Relaxed structures: SiC

A uniaxial stress strained SiC along [1-100]. Positive strain is tensile. The atoms and the rest of the lattice relaxed, so that the only stress is the imposed one.

SiC (P3m1), +1.2% uniaxial strain along [1-100], relaxed in r2SCAN (VASP):
{"group": "Cm", "cell": {"a": 5.394, "b": 3.07, "c": 25.155, "beta": 90.0}, "sites": [["C", "2a", 0.0006, 0, 0.2749], ["C", "2a", 0.0006, 0, 0.675], ["C", "2a", 0.0006, 0, 0.4749], ["C", "2a", 0.0007, 0, 0.8751], ["C", "2a", 0.1631, 0.5, 0.0752], ["C", "2a", 0.1694, 0.5, 0.7753], ["C", "2a", 0.1694, 0.5, 0.3752], ["C", "2a", 0.3318, 0, 0.5752], ["C", "2a", 0.3319, 0, 0.175], ["C", "2a", 0.3319, 0, 0.975], ["Si", "2a", 0.0016, 0, 0.8], ["Si", "2a", 0.0016, 0, 0.3999], ["Si", "2a", 0.1641, 0.5, 0.9999], ["Si", "2a", 0.1684, 0.5, 0.2999], ["Si", "2a", 0.1684, 0.5, 0.7], ["Si", "2a", 0.3309, 0, 0.0999], ["Si", "2a", 0.3328, 0, 0.4999], ["Si", "2a", 0.3329, 0, 0.8999], ["Si", "2a", 0.4996, 0.5, 0.1998], ["Si", "2a", 0.4996, 0.5, 0.5999]]}

SiC (P3m1), +1.2% uniaxial strain along [1-100], relaxed in PBE (VASP):
{"group": "Cm", "cell": {"a": 5.424, "b": 3.087, "c": 25.289, "beta": 90.0}, "sites": [["C", "2a", 0.0006, 0, 0.325], ["C", "2a", 0.0006, 0, 0.7251], ["C", "2a", 0.0006, 0, 0.5251], ["C", "2a", 0.0007, 0, 0.1249], ["C", "2a", 0.1631, 0.5, 0.9248], ["C", "2a", 0.1695, 0.5, 0.2247], ["C", "2a", 0.1695, 0.5, 0.6248], ["C", "2a", 0.3318, 0, 0.4248], ["C", "2a", 0.3318, 0, 0.825], ["C", "2a", 0.3319, 0, 0.025], ["Si", "2a", 0.0016, 0, 0.2], ["Si", "2a", 0.0016, 0, 0.6001], ["Si", "2a", 0.1641, 0.5, 0.0001], ["Si", "2a", 0.1684, 0.5, 0.3], ["Si", "2a", 0.1684, 0.5, 0.7001], ["Si", "2a", 0.3309, 0, 0.9001], ["Si", "2a", 0.3328, 0, 0.5001], ["Si", "2a", 0.3329, 0, 0.1001], ["Si", "2a", 0.4996, 0.5, 0.4001], ["Si", "2a", 0.4997, 0.5, 0.8002]]}

SiC (P3m1), +2.4% uniaxial strain along [1-100], relaxed in r2SCAN (VASP):
{"group": "Cm", "cell": {"a": 5.458, "b": 3.064, "c": 25.133, "beta": 90.0}, "sites": [["C", "2a", 0.0011, 0, 0.475], ["C", "2a", 0.0012, 0, 0.2749], ["C", "2a", 0.0012, 0, 0.675], ["C", "2a", 0.0012, 0, 0.8751], ["C", "2a", 0.1599, 0.5, 0.0753], ["C", "2a", 0.1719, 0.5, 0.7754], ["C", "2a", 0.1719, 0.5, 0.3752], ["C", "2a", 0.3304, 0, 0.5753], ["C", "2a", 0.3306, 0, 0.1751], ["C", "2a", 0.3306, 0, 0.975], ["Si", "2a", 0.0031, 0, 0.8], ["Si", "2a", 0.0031, 0, 0.3998], ["Si", "2a", 0.1619, 0.5, 0.9999], ["Si", "2a", 0.1699, 0.5, 0.2998], ["Si", "2a", 0.1699, 0.5, 0.6999], ["Si", "2a", 0.3287, 0, 0.0999], ["Si", "2a", 0.3324, 0, 0.4999], ["Si", "2a", 0.3325, 0, 0.8998], ["Si", "2a", 0.4993, 0.5, 0.5999], ["Si", "2a", 0.4993, 0.5, 0.1998]]}

SiC (P3m1), +2.4% uniaxial strain along [1-100], relaxed in PBE (VASP):
{"group": "Cm", "cell": {"a": 5.488, "b": 3.081, "c": 25.265, "beta": 90.0}, "sites": [["C", "2a", 0.0011, 0, 0.725], ["C", "2a", 0.0011, 0, 0.3249], ["C", "2a", 0.0012, 0, 0.525], ["C", "2a", 0.0013, 0, 0.1249], ["C", "2a", 0.1599, 0.5, 0.9247], ["C", "2a", 0.1719, 0.5, 0.6248], ["C", "2a", 0.1719, 0.5, 0.2246], ["C", "2a", 0.3304, 0, 0.4247], ["C", "2a", 0.3305, 0, 0.8249], ["C", "2a", 0.3307, 0, 0.025], ["Si", "2a", 0.003, 0, 0.6002], ["Si", "2a", 0.003, 0, 0.2001], ["Si", "2a", 0.1619, 0.5, 0.0001], ["Si", "2a", 0.1699, 0.5, 0.7002], ["Si", "2a", 0.1699, 0.5, 0.3001], ["Si", "2a", 0.3288, 0, 0.9001], ["Si", "2a", 0.3324, 0, 0.5001], ["Si", "2a", 0.3325, 0, 0.1002], ["Si", "2a", 0.4993, 0.5, 0.4001], ["Si", "2a", 0.4993, 0.5, 0.8002]]}

SiC (P3m1), +3.6% uniaxial strain along [1-100], relaxed in r2SCAN (VASP):
{"group": "Cm", "cell": {"a": 5.522, "b": 3.059, "c": 25.109, "beta": 90.0}, "sites": [["C", "2a", 0.0016, 0, 0.475], ["C", "2a", 0.0017, 0, 0.275], ["C", "2a", 0.0017, 0, 0.6751], ["C", "2a", 0.0017, 0, 0.8752], ["C", "2a", 0.1571, 0.5, 0.0753], ["C", "2a", 0.174, 0.5, 0.7754], ["C", "2a", 0.174, 0.5, 0.3753], ["C", "2a", 0.3293, 0, 0.5753], ["C", "2a", 0.3294, 0, 0.1751], ["C", "2a", 0.3295, 0, 0.975], ["Si", "2a", 0.0044, 0, 0.7999], ["Si", "2a", 0.0044, 0, 0.3998], ["Si", "2a", 0.16, 0.5, 0.9998], ["Si", "2a", 0.1711, 0.5, 0.2998], ["Si", "2a", 0.1711, 0.5, 0.6999], ["Si", "2a", 0.3268, 0, 0.0999], ["Si", "2a", 0.3322, 0, 0.4998], ["Si", "2a", 0.3323, 0, 0.8998], ["Si", "2a", 0.4989, 0.5, 0.5998], ["Si", "2a", 0.4989, 0.5, 0.1997]]}

SiC (P3m1), +3.6% uniaxial strain along [1-100], relaxed in PBE (VASP):
{"group": "Cm", "cell": {"a": 5.553, "b": 3.075, "c": 25.24, "beta": 90.0}, "sites": [["C", "2a", 0.0016, 0, 0.725], ["C", "2a", 0.0016, 0, 0.3249], ["C", "2a", 0.0017, 0, 0.525], ["C", "2a", 0.0018, 0, 0.1248], ["C", "2a", 0.1571, 0.5, 0.9246], ["C", "2a", 0.1741, 0.5, 0.6247], ["C", "2a", 0.1741, 0.5, 0.2246], ["C", "2a", 0.3292, 0, 0.4246], ["C", "2a", 0.3294, 0, 0.8249], ["C", "2a", 0.3295, 0, 0.0249], ["Si", "2a", 0.0044, 0, 0.6002], ["Si", "2a", 0.0044, 0, 0.2001], ["Si", "2a", 0.16, 0.5, 0.0002], ["Si", "2a", 0.1712, 0.5, 0.7002], ["Si", "2a", 0.1712, 0.5, 0.3001], ["Si", "2a", 0.3268, 0, 0.9002], ["Si", "2a", 0.3321, 0, 0.5002], ["Si", "2a", 0.3322, 0, 0.1002], ["Si", "2a", 0.4989, 0.5, 0.4002], ["Si", "2a", 0.4989, 0.5, 0.8003]]}

SiC (P3m1), +3.6% uniaxial strain along [1-100], other dimensions held, relaxed in r2SCAN (VASP):
{"group": "Cm", "cell": {"a": 5.522, "b": 3.077, "c": 25.177, "beta": 90.0}, "sites": [["C", "2a", 0.0013, 0, 0.525], ["C", "2a", 0.0014, 0, 0.725], ["C", "2a", 0.0014, 0, 0.3249], ["C", "2a", 0.0014, 0, 0.1248], ["C", "2a", 0.1587, 0.5, 0.9247], ["C", "2a", 0.1728, 0.5, 0.2246], ["C", "2a", 0.1729, 0.5, 0.6247], ["C", "2a", 0.3299, 0, 0.4247], ["C", "2a", 0.3301, 0, 0.8249], ["C", "2a", 0.3301, 0, 0.025], ["Si", "2a", 0.0037, 0, 0.2001], ["Si", "2a", 0.0037, 0, 0.6002], ["Si", "2a", 0.1611, 0.5, 0.0002], ["Si", "2a", 0.1704, 0.5, 0.7002], ["Si", "2a", 0.1704, 0.5, 0.3001], ["Si", "2a", 0.3278, 0, 0.9001], ["Si", "2a", 0.3324, 0, 0.5002], ["Si", "2a", 0.3325, 0, 0.1002], ["Si", "2a", 0.499, 0.5, 0.4002], ["Si", "2a", 0.499, 0.5, 0.8003]]}

SiC (P3m1), +3.6% uniaxial strain along [1-100], other dimensions held, relaxed in PBE (VASP):
{"group": "Cm", "cell": {"a": 5.553, "b": 3.094, "c": 25.313, "beta": 90.0}, "sites": [["C", "2a", 0.0014, 0, 0.725], ["C", "2a", 0.0014, 0, 0.3249], ["C", "2a", 0.0014, 0, 0.525], ["C", "2a", 0.0015, 0, 0.1248], ["C", "2a", 0.1585, 0.5, 0.9246], ["C", "2a", 0.1729, 0.5, 0.6247], ["C", "2a", 0.1729, 0.5, 0.2246], ["C", "2a", 0.3299, 0, 0.4246], ["C", "2a", 0.33, 0, 0.8249], ["C", "2a", 0.3301, 0, 0.025], ["Si", "2a", 0.0037, 0, 0.2001], ["Si", "2a", 0.0037, 0, 0.6002], ["Si", "2a", 0.161, 0.5, 0.0002], ["Si", "2a", 0.1704, 0.5, 0.7002], ["Si", "2a", 0.1705, 0.5, 0.3001], ["Si", "2a", 0.3277, 0, 0.9002], ["Si", "2a", 0.3324, 0, 0.5002], ["Si", "2a", 0.3324, 0, 0.1002], ["Si", "2a", 0.499, 0.5, 0.8003], ["Si", "2a", 0.4991, 0.5, 0.4002]]}
